Cu6Ru6Nb3Ir (P3m1)

Cu6Ru6Nb3Ir was built from Ru3Ir (P63/mmc) by making a 2 + 2 superlattice of Ru and Cu (0001) planes, then replacing 75% of the Ir by Nb in an ordered pattern.

We optimised the atoms and lattice with plane-wave r2SCAN in VASP, keeping the symmetry. For comparison we relaxed it with PBEsol (Quantum ESPRESSO) and the machine-learned potential PET-OMat-S.

Computing times, on virtual CPUs of a shared Intel Xeon server
Method | k-points | One run
r2SCAN (VASP) | 7×7×4 | not given
r2SCAN (GPAW) | 7×7×4 | 24 min on 8 CPUs
PBEsol (Quantum ESPRESSO) | 7×7×4 | not given
OFR2 (VASP) | 7×7×4 | not given
PET-OMat-S | n/a | under 1 s on 1 CPU
One run is the wall time to compute the 16-atom cell from scratch, at fixed geometry with those k-points, plus any analysis of its bands, orbitals and charges, which differs between methods.

The density of states is a broadened average over interpolated bands, and can be 20% or more from the value at the Fermi level itself.

Formation energy (eV/atom): r2SCAN gives −0.034, PBEsol gives −0.023, PET-OMat-S gives 0.008
Volume per atom (Å³): r2SCAN gives 13.82, PBEsol gives 13.53, PET-OMat-S gives 14.15
Bulk modulus (GPa): PET-OMat-S gives 195
Density of states within 0.4 eV of E_F (states/eV per atom): r2SCAN gives 0.65, PBEsol gives 0.67

It has no band gap in r2SCAN.

At 0 K, PET-OMat-S finds no imaginary vibration in a supercell of 64 atoms. Its r2SCAN energy of mixing from Cu3Ru3Ir2 and Cu3Ru3Nb2 in the P-3m1 structure is +24 meV/atom.

The crystal is trigonal, P3m1 (No. 156), with a = 5.479 Å, c = 8.507 Å. Its sites are Cu 3d (0.3254, 0.1627, 0.379), 3d (0.1560, 0.3120, 0.618); Ru 3d (0.3304, 0.1652, 0.875), 3d (0.1610, 0.3220, 0.129); Nb 1b (1/3, 2/3, 0.359), 1b (1/3, 2/3, 0.874), 1c (2/3, 1/3, 0.640); Ir 1c (2/3, 1/3, 0.126).